Relaxed structures: IrPtGeSi

Films of IrPtGeSi with (010) faces were cut to different thicknesses. Each has the bulk's composition, and bare surfaces. Indices refer to the conventional cell of the ordered crystal (P21/m). The in-plane lattice was held at the bulk's, and all atoms relaxed.

IrPtGeSi (P21/m), relaxed in PBE (GPAW):
{"group": "P2_1/m", "cell": {"a": 5.508, "b": 3.652, "c": 6.247, "beta": 90.63}, "sites": [["Ge", "2e", 0.323, 0.25, 0.0808], ["Ir", "2e", 0.4973, 0.25, 0.6901], ["Pt", "2e", 0.0001, 0.25, 0.7804], ["Si", "2e", 0.2035, 0.75, 0.5844]]}

The (010) surface of IrPtGeSi (P21/m), 3.7 Å film, relaxed in PBE (GPAW):
8
Lattice="6.2469 0.0003 0 -0.0605 5.5073 0 0 0 14.8264" pbc="T T F"
Ge 6.228 1.494 5.893
Si 3.081 4.153 6.454
Pt 4.803 0.006 7.429
Ir 1.485 2.75 7.421
Ir 4.701 2.758 7.406
Pt 1.383 5.502 7.397
Si 3.105 1.355 8.373
Ge -0.041 4.013 8.933

The (010) surface of IrPtGeSi (P21/m), 5.5 Å film, relaxed in PBE (GPAW):
12
Lattice="6.2469 0.0003 0 -0.0605 5.5073 0 0 0 16.6528" pbc="T T F"
Ge 0.384 1.787 6.462
Ir 4.343 2.687 6.559
Si 2.674 4.373 6.634
Pt 4.757 5.476 6.621
Pt 1.411 0.025 8.326
Si 3.679 1.23 8.326
Ir 1.803 2.766 8.326
Ge 5.649 3.774 8.326
Si 2.674 4.373 10.018
Pt 4.757 5.476 10.032
Ir 4.343 2.687 10.094
Ge 0.384 1.787 10.19

The (010) surface of IrPtGeSi (P21/m), 7.3 Å film, relaxed in PBE (GPAW):
16
Lattice="6.2469 0.0003 0 -0.0605 5.5073 0 0 0 18.4792" pbc="T T F"
Ge 0.432 1.8 6.383
Si 2.781 4.351 6.564
Ir 4.405 2.64 6.655
Pt 4.855 5.445 6.72
Pt 1.456 0.018 8.16
Ir 1.894 2.771 8.206
Si 3.695 1.154 8.397
Ge 5.71 3.756 8.394
Ge 0.477 1.752 10.085
Si 2.491 4.353 10.082
Ir 4.292 2.737 10.273
Pt 4.73 5.489 10.319
Pt 1.331 0.063 11.759
Ir 1.781 2.867 11.824
Si 3.405 1.157 11.915
Ge 5.755 3.708 12.096
